MnCu4ZnAlGa (P4/mmm)

This crystal was derived from MnCu4ZnGa2 (P4/mmm) by making a 1 + 1 superlattice of Ga and In (001) planes, then replacing In by Al.

How was it computed?
Our DFT code relaxed the cell in PBEsol, with our DFT code's soft PAW datasets, plane waves to 420 eV, Gaussian smearing of 0.1 eV. That geometry also served for r2SCAN (VASP). A copy was also relaxed with the machine-learned potential MACE-MPA-0.

Computing times, on virtual CPUs of a shared AMD EPYC server
Method | k-points | One run
PBEsol (our DFT code) | 10×10×6 | 1.7 min on 1 CPU
r2SCAN (VASP) | 10×10×6 | not given
TM (VASP) | 10×10×6 | not given
MACE-MPA-0 | n/a | under 1 s on 1 CPU
PBEsol+DMFT (w2dynamics) | 12×12×6 | not given
One run is the wall time to compute the 8-atom cell from scratch, at fixed geometry with those k-points, plus any analysis of its bands, orbitals and charges, which differs between methods. DMFT's k-points and times are for primitive cells, which can have fewer atoms, and one run covers its bands and all the iterations of its loop.

The formation energy's elemental references include antiferromagnetic fcc Mn. Bulk MnCu4ZnAlGa was computed with parallel spins. At its relaxed geometry under PBEsol, the lower of two antiparallel starts ends about 90 meV per magnetic atom higher, and no other order was tried.

Where are the atoms?
The crystal is tetragonal (P4/mmm). Its primitive cell in fractional coordinates:
a, b, c = 3.805, 3.805, 6.911 Å; α, β, γ = 90°, 90°, 90°
Mn 0 0 0
Cu 0 0.5 0.253
Cu 0 0.5 0.747
Cu 0.5 0 0.253
Cu 0.5 0 0.747
Zn 0.5 0.5 0.5
Al 0 0 0.5
Ga 0.5 0.5 0

What is known of its stability?
At 0 K, PBEsol finds no imaginary vibration at the zone centre, though MACE-MPA-0 finds it unstable, with imaginary vibration in a supercell of 64 atoms (down to 32i cm⁻¹).

What does the calculation predict?
Property | PBEsol | MACE-MPA-0 | r2SCAN
Formation energy (eV/atom) | −0.090 | −0.100 | n/a
Spin moment per atom (μB) | 0.40 | n/a | 0.46
Volume per atom (Å³) | 12.51 | 13.19 | n/a
Bulk modulus (GPa) | n/a | 112 | n/a

It has no band gap in PBEsol. The hybrid HSE06 in our DFT code has no result, as it relaxes the parent to another structure. The hybrid HSE12s in our DFT code has no result, as it relaxes the parent to another structure. Dynamical mean-field theory (PBEsol+DMFT in w2dynamics; U = 6 eV and J = 0.76 eV on Mn d) describes the paramagnet at 600 K. Such results depend on U and J. The paramagnet is a bad metal, in which d electrons of Mn scatter too strongly to form quasiparticles, so it has no mass enhancement. It has unscreened d moments of up to 3.2 μB.